Relaxed structures: Zr2HfO6

Hydrostatic pressure was applied to Zr2HfO6. The atoms and the lattice relaxed at each pressure.

Zr2HfO6 (I4/mmm), unstable to distortion according to a learned potential, relaxed in BLYP (VASP):
{"group": "I4/mmm", "cell": {"a": 3.645, "c": 15.464}, "sites": [["Hf", "2a", 0, 0, 0], ["O", "4d", 0, 0.5, 0.25], ["O", "8g", 0, 0.5, 0.0825], ["Zr", "4e", 0, 0, 0.3337]]}

Zr2HfO6 (I4/mmm), unstable to distortion according to a learned potential, relaxed in vdW-DF-cx (SIESTA):
{"group": "I4/mmm", "cell": {"a": 3.589, "c": 15.232}, "sites": [["Hf", "2a", 0, 0, 0], ["O", "4d", 0, 0.5, 0.25], ["O", "8g", 0, 0.5, 0.0827], ["Zr", "4e", 0, 0, 0.3335]]}

Zr2HfO6 (I4/mmm), at 1.5 GPa, relaxed in r2SCAN (VASP):
{"group": "I4/mmm", "cell": {"a": 3.58, "c": 15.19}, "sites": [["Hf", "2a", 0, 0, 0], ["O", "4d", 0, 0.5, 0.25], ["O", "8g", 0, 0.5, 0.0823], ["Zr", "4e", 0, 0, 0.3338]]}

Zr2HfO6 (I4/mmm), at 1.5 GPa, relaxed in PBEsol (Quantum ESPRESSO):
{"group": "I4/mmm", "cell": {"a": 3.568, "c": 15.139}, "sites": [["Hf", "2a", 0, 0, 0], ["O", "4d", 0, 0.5, 0.25], ["O", "8g", 0, 0.5, 0.0828], ["Zr", "4e", 0, 0, 0.3335]]}

Zr2HfO6 (I4/mmm), at 1.5 GPa, relaxed in BLYP (VASP):
{"group": "I4/mmm", "cell": {"a": 3.637, "c": 15.431}, "sites": [["Hf", "2a", 0, 0, 0], ["O", "4d", 0, 0.5, 0.25], ["O", "8g", 0, 0.5, 0.0825], ["Zr", "4e", 0, 0, 0.3337]]}

Zr2HfO6 (I4/mmm), at 1.5 GPa, relaxed in vdW-DF-cx (SIESTA):
{"group": "I4/mmm", "cell": {"a": 3.582, "c": 15.203}, "sites": [["Hf", "2a", 0, 0, 0], ["O", "4d", 0, 0.5, 0.25], ["O", "8g", 0, 0.5, 0.0827], ["Zr", "4e", 0, 0, 0.3335]]}

Zr2HfO6 (I4/mmm), at 3 GPa, relaxed in r2SCAN (VASP):
{"group": "I4/mmm", "cell": {"a": 3.573, "c": 15.163}, "sites": [["Hf", "2a", 0, 0, 0], ["O", "4d", 0, 0.5, 0.25], ["O", "8g", 0, 0.5, 0.0823], ["Zr", "4e", 0, 0, 0.3338]]}

Zr2HfO6 (I4/mmm), at 3 GPa, relaxed in BLYP (VASP):
{"group": "I4/mmm", "cell": {"a": 3.629, "c": 15.399}, "sites": [["Hf", "2a", 0, 0, 0], ["O", "4d", 0, 0.5, 0.25], ["O", "8g", 0, 0.5, 0.0825], ["Zr", "4e", 0, 0, 0.3337]]}

Zr2HfO6 (I4/mmm), at 3 GPa, relaxed in vdW-DF-cx (SIESTA):
{"group": "I4/mmm", "cell": {"a": 3.576, "c": 15.175}, "sites": [["Hf", "2a", 0, 0, 0], ["O", "4d", 0, 0.5, 0.25], ["O", "8g", 0, 0.5, 0.0827], ["Zr", "4e", 0, 0, 0.3335]]}

Zr2HfO6 (I4/mmm), at 4.5 GPa, relaxed in r2SCAN (VASP):
{"group": "I4/mmm", "cell": {"a": 3.567, "c": 15.136}, "sites": [["Hf", "2a", 0, 0, 0], ["O", "4d", 0, 0.5, 0.25], ["O", "8g", 0, 0.5, 0.0823], ["Zr", "4e", 0, 0, 0.3338]]}

Zr2HfO6 (I4/mmm), at 4.5 GPa, relaxed in PBEsol (Quantum ESPRESSO):
{"group": "I4/mmm", "cell": {"a": 3.555, "c": 15.083}, "sites": [["Hf", "2a", 0, 0, 0], ["O", "4d", 0, 0.5, 0.25], ["O", "8g", 0, 0.5, 0.0828], ["Zr", "4e", 0, 0, 0.3335]]}

Zr2HfO6 (I4/mmm), at 4.5 GPa, relaxed in BLYP (VASP):
{"group": "I4/mmm", "cell": {"a": 3.622, "c": 15.367}, "sites": [["Hf", "2a", 0, 0, 0], ["O", "4d", 0, 0.5, 0.25], ["O", "8g", 0, 0.5, 0.0825], ["Zr", "4e", 0, 0, 0.3337]]}

Zr2HfO6 (I4/mmm), at 4.5 GPa, relaxed in vdW-DF-cx (SIESTA):
{"group": "I4/mmm", "cell": {"a": 3.569, "c": 15.147}, "sites": [["Hf", "2a", 0, 0, 0], ["O", "4d", 0, 0.5, 0.25], ["O", "8g", 0, 0.5, 0.0827], ["Zr", "4e", 0, 0, 0.3335]]}

Zr2HfO6 (I4/mmm), at 6 GPa, relaxed in r2SCAN (VASP):
{"group": "I4/mmm", "cell": {"a": 3.561, "c": 15.109}, "sites": [["Hf", "2a", 0, 0, 0], ["O", "4d", 0, 0.5, 0.25], ["O", "8g", 0, 0.5, 0.0823], ["Zr", "4e", 0, 0, 0.3338]]}

Zr2HfO6 (I4/mmm), at 6 GPa, relaxed in BLYP (VASP):
{"group": "I4/mmm", "cell": {"a": 3.614, "c": 15.336}, "sites": [["Hf", "2a", 0, 0, 0], ["O", "4d", 0, 0.5, 0.25], ["O", "8g", 0, 0.5, 0.0825], ["Zr", "4e", 0, 0, 0.3337]]}

Zr2HfO6 (I4/mmm), at 6 GPa, relaxed in vdW-DF-cx (SIESTA):
{"group": "I4/mmm", "cell": {"a": 3.563, "c": 15.121}, "sites": [["Hf", "2a", 0, 0, 0], ["O", "4d", 0, 0.5, 0.25], ["O", "8g", 0, 0.5, 0.0827], ["Zr", "4e", 0, 0, 0.3335]]}
